Relaxed structures: TiRh4Al3

One point defect at a time was put into TiRh4Al3: Ti-on-Al antisite (site 2 of 3); Rh vacancy. The perfect cell has 32 atoms. Its lattice was held, and the atoms relaxed.

TiRh4Al3 (P4/mmm), relaxed in PBEsol:
{"group": "P4/mmm", "cell": {"a": 4.236, "c": 6.011}, "sites": [["Al", "1b", 0, 0, 0.5], ["Al", "1c", 0.5, 0.5, 0], ["Al", "1d", 0.5, 0.5, 0.5], ["Rh", "4i", 0, 0.5, 0.2529], ["Ti", "1a", 0, 0, 0]]}

TiRh4Al3 (P4/mmm), relaxed in r2SCAN+rVV10:
{"group": "P4/mmm", "cell": {"a": 4.238, "c": 6.019}, "sites": [["Al", "1b", 0, 0, 0.5], ["Al", "1c", 0.5, 0.5, 0], ["Al", "1d", 0.5, 0.5, 0.5], ["Rh", "4i", 0, 0.5, 0.2531], ["Ti", "1a", 0, 0, 0]]}

A neutral Ti-on-Al antisite (site 2 of 3) in TiRh4Al3 (P4/mmm), 32-atom cell, relaxed in r2SCAN:
{"group": "I4/mmm", "cell": {"a": 8.498, "c": 12.062}, "sites": [["Al", "2a", 0, 0, 0], ["Al", "4c", 0, 0.5, 0], ["Al", "4d", 0, 0.5, 0.25], ["Al", "4e", 0, 0, 0.2507], ["Al", "8f", 0.25, 0.25, 0.25], ["Rh", "16n", 0, 0.2494, 0.1276], ["Rh", "16n", 0, 0.25, 0.3752], ["Ti", "2b", 0, 0, 0.5], ["Ti", "8h", 0.2462, 0.2462, 0]]}

A neutral Ti-on-Al antisite (site 2 of 3) in TiRh4Al3 (P4/mmm), 32-atom cell, relaxed in PBEsol:
{"group": "I4/mmm", "cell": {"a": 8.473, "c": 12.023}, "sites": [["Al", "2a", 0, 0, 0], ["Al", "4c", 0, 0.5, 0], ["Al", "4d", 0, 0.5, 0.25], ["Al", "4e", 0, 0, 0.2511], ["Al", "8f", 0.25, 0.25, 0.25], ["Rh", "16n", 0, 0.2494, 0.1275], ["Rh", "16n", 0, 0.25, 0.3753], ["Ti", "2b", 0, 0, 0.5], ["Ti", "8h", 0.2465, 0.2465, 0]]}

A neutral Ti-on-Al antisite (site 2 of 3) in TiRh4Al3 (P4/mmm), 32-atom cell, relaxed in r2SCAN+rVV10:
{"group": "I4/mmm", "cell": {"a": 8.476, "c": 12.038}, "sites": [["Al", "2a", 0, 0, 0], ["Al", "4c", 0, 0.5, 0], ["Al", "4d", 0, 0.5, 0.25], ["Al", "4e", 0, 0, 0.2507], ["Al", "8f", 0.25, 0.25, 0.25], ["Rh", "16n", 0, 0.2495, 0.1276], ["Rh", "16n", 0, 0.2501, 0.3751], ["Ti", "2b", 0, 0, 0.5], ["Ti", "8h", 0.2463, 0.2463, 0]]}

A neutral Rh vacancy in TiRh4Al3 (P4/mmm), 32-atom cell, relaxed in r2SCAN:
{"group": "Imm2", "cell": {"a": 8.498, "b": 8.498, "c": 12.062}, "sites": [["Al", "4c", 0.2381, 0.5, 0.4955], ["Al", "4c", 0.2498, 0.5, 0.9999], ["Al", "4d", 0, 0.2495, 0.7499], ["Al", "4d", 0, 0.2506, 0.9998], ["Al", "4d", 0, 0.2558, 0.2539], ["Al", "4d", 0, 0.26, 0.4955], ["Rh", "2a", 0, 0, 0.1223], ["Rh", "2a", 0, 0, 0.3771], ["Rh", "2a", 0, 0, 0.6245], ["Rh", "2a", 0, 0, 0.878], ["Rh", "2b", 0, 0.5, 0.1238], ["Rh", "2b", 0, 0.5, 0.6277], ["Rh", "2b", 0, 0.5, 0.8769], ["Rh", "8e", 0.2476, 0.2506, 0.8764], ["Rh", "8e", 0.2498, 0.2497, 0.1227], ["Ti", "4c", 0.2437, 0.5, 0.2539], ["Ti", "4c", 0.249, 0, 0.25]]}

A neutral Rh vacancy in TiRh4Al3 (P4/mmm), 32-atom cell, relaxed in PBEsol:
{"group": "Imm2", "cell": {"a": 8.473, "b": 8.473, "c": 12.023}, "sites": [["Al", "4c", 0.2375, 0, 0.4951], ["Al", "4c", 0.2499, 0, 0.9999], ["Al", "4d", 0, 0.2398, 0.4955], ["Al", "4d", 0, 0.2431, 0.2544], ["Al", "4d", 0, 0.2497, 0], ["Al", "4d", 0, 0.2505, 0.7498], ["Rh", "2a", 0, 0, 0.1235], ["Rh", "2a", 0, 0, 0.6279], ["Rh", "2a", 0, 0, 0.8767], ["Rh", "2b", 0, 0.5, 0.1225], ["Rh", "2b", 0, 0.5, 0.3771], ["Rh", "2b", 0, 0.5, 0.6245], ["Rh", "2b", 0, 0.5, 0.8779], ["Rh", "8e", 0.2473, 0.249, 0.8764], ["Rh", "8e", 0.2498, 0.2502, 0.1228], ["Ti", "4c", 0.2441, 0, 0.2537], ["Ti", "4c", 0.2487, 0.5, 0.2499]]}

A neutral Rh vacancy in TiRh4Al3 (P4/mmm), 32-atom cell, relaxed in r2SCAN+rVV10:
{"group": "Imm2", "cell": {"a": 8.476, "b": 8.476, "c": 12.038}, "sites": [["Al", "4c", 0.2378, 0, 0.4954], ["Al", "4c", 0.2498, 0, 0], ["Al", "4d", 0, 0.2397, 0.4954], ["Al", "4d", 0, 0.2439, 0.254], ["Al", "4d", 0, 0.2494, 0.9999], ["Al", "4d", 0, 0.2506, 0.7498], ["Rh", "2a", 0, 0, 0.1238], ["Rh", "2a", 0, 0, 0.6278], ["Rh", "2a", 0, 0, 0.8768], ["Rh", "2b", 0, 0.5, 0.1223], ["Rh", "2b", 0, 0.5, 0.3771], ["Rh", "2b", 0, 0.5, 0.6244], ["Rh", "2b", 0, 0.5, 0.878], ["Rh", "8e", 0.2475, 0.2493, 0.8763], ["Rh", "8e", 0.2498, 0.2502, 0.1228], ["Ti", "4c", 0.2436, 0, 0.2539], ["Ti", "4c", 0.249, 0.5, 0.2499]]}
